Relaxed structures: LiNbSe3

In LiNbSe3, every Nb atom was replaced by Ta or Bi. Each began in the structure of LiNbSe3, and the atoms and the lattice relaxed within its symmetry.

LiTaSe3 (R-3c), unstable to distortion according to a learned potential, relaxed in PBEsol (VASP):
{"group": "R-3c", "cell": {"a": 6.725, "c": 16.834}, "sites": [["Li", "6a", 0, 0, 0.25], ["Se", "18e", 0, 0.3741, 0.25], ["Ta", "6b", 0, 0, 0]]}

LiBiSe3 (R-3c), unstable to distortion according to a learned potential, relaxed in r2SCAN (VASP):
{"group": "R-3c", "cell": {"a": 7.674, "c": 15.013}, "sites": [["Bi", "6b", 0, 0, 0], ["Li", "6a", 0, 0, 0.25], ["Se", "18e", 0, 0.3197, 0.75]]}

LiBiSe3 (R-3c), held on the lattice of LiNbSe3, relaxed in r2SCAN (VASP):
{"group": "R-3c", "cell": {"a": 6.768, "c": 17.092}, "sites": [["Bi", "6b", 0, 0, 0], ["Li", "6a", 0, 0, 0.25], ["Se", "18e", 0, 0.3372, 0.75]]}

LiBiSe3 (R-3c), held on the lattice of LiNbSe3, relaxed in PBEsol (VASP):
{"group": "R-3c", "cell": {"a": 6.75, "c": 16.713}, "sites": [["Bi", "6b", 0, 0, 0], ["Li", "6a", 0, 0, 0.25], ["Se", "18e", 0, 0.3328, 0.75]]}
